Computed properties of MnTe2 (P63/mmc)

MnTe2 was built from MnTe2 (Pa-3) by relaxing it anew from the trigonal prismatic (2H) structure.

rev-vdW-DF2: plane-wave DFT (VASP), gave the structure
HSE06: hybrid DFT (VASP), at the rev-vdW-DF2 geometry
r2SCAN: meta-GGA DFT (GPAW), at the rev-vdW-DF2 geometry
LDA: plane-wave DFT (GPAW), relaxed for itself

Computing times, on virtual CPUs of a shared server
Method | k-points | One run
rev-vdW-DF2 (VASP) | 13×13×3 | not given
LDA (GPAW) | 13×13×3 | 2.5 min on 2 CPUs
r2SCAN (GPAW) | 13×13×3 | 2.8 min on 8 CPUs
HSE06 (VASP) | 7×7×2 | not given
One run is the wall time to compute the 6-atom cell from scratch, at fixed geometry with those k-points, plus any analysis of its bands, orbitals and charges, which differs between methods.

The density of states is a broadened average over interpolated bands, and can be 20% or more from the value at the Fermi level itself. The formation energy's elemental references include antiferromagnetic fcc Mn. The spins were started parallel, and another order may lie lower.

Hexagonal, P63/mmc (No. 194), with a = 3.661 Å, c = 12.945 Å
Mn 2c (1/3, 2/3, 1/4)
Te 4f (2/3, 1/3, 0.1233)

Property | Method and value
Formation energy (eV/atom) | rev-vdW-DF2 gives −0.100
Spin moment per atom (μB) | rev-vdW-DF2 gives 0.85, HSE06 gives 1.02, r2SCAN gives 1.01, LDA gives 0.40
Volume per atom (Å³) | rev-vdW-DF2 gives 25.05
Density of states at E_F (states/eV per atom) | rev-vdW-DF2 gives 0.81, r2SCAN gives 0.29, LDA gives 0.59

It has no band gap in rev-vdW-DF2, and the states at the Fermi level are mainly Mn d.

A sample of this composition has been made, with a cell that fits Pa-3 (Tokuda et al., 2019).

In rev-vdW-DF2 another structure, of space group P-3m1, lies 89 meV/atom lower.